Y3IrCuNiAl3 (P-62m)

Y3IrCuNiAl3 was modelled from Y3IrNi2Al3 (P-62m) by replacing 50% of the Ni by Cu in an ordered pattern, then rearranging the Cu and Ni atoms into a pattern of space group P-62m.

How was it computed?
We optimised the atoms and lattice with plane-wave r2SCAN in VASP, keeping the symmetry. We then ran the hybrid HSE06 (VASP) on the result. For comparison we relaxed it with PBEsol (GPAW) and the machine-learned potential SevenNet-0.

Computing times, on virtual CPUs of a shared Intel Xeon server
Method | k-points | One run
r2SCAN (VASP) | 5×5×4 | not given
r2SCAN (GPAW) | 5×5×4 | 17 min on 8 CPUs
PBEsol (GPAW) | 5×5×4 | 7.4 min on 8 CPUs
MS-B86bl (VASP) | 5×5×4 | not given
HSE06 (VASP) | 6×6×4 | not given
SevenNet-0 | n/a | under 1 s on 1 CPU
One run is the wall time to compute the 18-atom cell from scratch, at fixed geometry with those k-points, plus any analysis of its bands, orbitals and charges, which differs between methods. HSE06 (VASP) takes its exact exchange from every second k-point along each axis.

The properties listed below are for a state with no moment on Ni. HSE06 tends to make a metal's bands too wide and its moments too large, so a GGA is often nearer to measurement. The density of states is a broadened average over interpolated bands, and can be 20% or more from the value at the Fermi level itself. The k-mesh alone can make changes of about 3% in the density of states, so its trend here is hardly resolved.

Where are the atoms?
data_Y3IrCuNiAl3
_symmetry_space_group_name_H-M 'P-62m'
_symmetry_Int_Tables_number 189
_cell_length_a 6.931
_cell_length_b 6.931
_cell_length_c 8.197
_cell_angle_alpha 90
_cell_angle_beta 90
_cell_angle_gamma 120
loop_
_atom_site_label
_atom_site_fract_x
_atom_site_fract_y
_atom_site_fract_z
Al1 0 0.7672 0
Al2 0 0.7682 0.5
Cu1 0.3333 0.6667 0
Ni1 0.3333 0.6667 0.5
Y1 0 0.4205 0.261
Ir1 0 0 0.2494

What does the calculation predict?
Method | Formation energy (eV/atom) | Volume per atom (Å³) | Bulk modulus (GPa) | Density of states within 0.4 eV of E_F (states/eV per atom)
r2SCAN | −0.690 | 18.94 | n/a | 0.74
HSE06 | n/a | n/a | n/a | 0.58
PBEsol | −0.643 | 18.50 | n/a | 0.79
SevenNet-0 | −0.679 | 19.09 | 91 | n/a

It has no band gap in r2SCAN. It has none in HSE06 either.

What is known of its stability?
At 0 K, SevenNet-0 finds no imaginary vibration in a supercell of 72 atoms.